Monoclinic Co2AgAl3 from first principles

The starting structure is that of Al (Fm-3m), with 1/3 of the Al replaced by Co and 1/6 of the Al replaced by Ag in one ordered arrangement.

PBE: plane-wave DFT (VASP), gave the structure
SevenNet-0: machine-learned potential, relaxed for itself
SCAN: meta-GGA DFT (VASP), at the PBE geometry

Computing times, on virtual CPUs of a shared server
Method | k-points | One run
PBE (VASP) | 13×13×13 | 3.1 min on 4 CPUs
SCAN (VASP) | 13×13×13 | 9.9 min on 12 CPUs
SevenNet-0 | n/a | under 1 s on 1 CPU
One run is the wall time to compute the 6-atom cell from scratch, at fixed geometry with those k-points, plus any analysis of its bands, orbitals and charges, which differs between methods.

The density of states is a broadened average over interpolated bands, and can be 20% or more from the value at the Fermi level itself. The properties listed below are for a state with no moment on Co. The k-mesh alone can make changes of about 3% in the density of states, so its trend here is hardly resolved.

The crystal is monoclinic (Cm). Its primitive cell in extended XYZ format, in Å:
6
Lattice="0 -2.8291 0 -4.5779 1.4146 -0.4895 -1.9986 1.4146 -6.5235" pbc="T T T"
Al -3.591 0 -5.462
Al -0.799 -1.415 -2.42
Al -2.898 0 -0.871
Co -0.308 0 -0.451
Co -5.668 1.415 -5.053
Ag -3.176 -1.415 -3.275

Property | Method and value
Formation energy (eV/atom) | PBE gives −0.223, SevenNet-0 gives −0.282
Volume per atom (Å³) | PBE gives 13.62, SevenNet-0 gives 13.63
Bulk modulus (GPa) | SevenNet-0 gives 136
Density of states at E_F (states/eV per atom) | PBE gives 0.54, SCAN gives 0.46

It has no band gap in PBE, and the states at the Fermi level are mainly Co d. The force field EAM has no result, as it relaxes the crystal to another structure.

At 0 K, SevenNet-0 finds no imaginary vibration in a supercell of 24 atoms.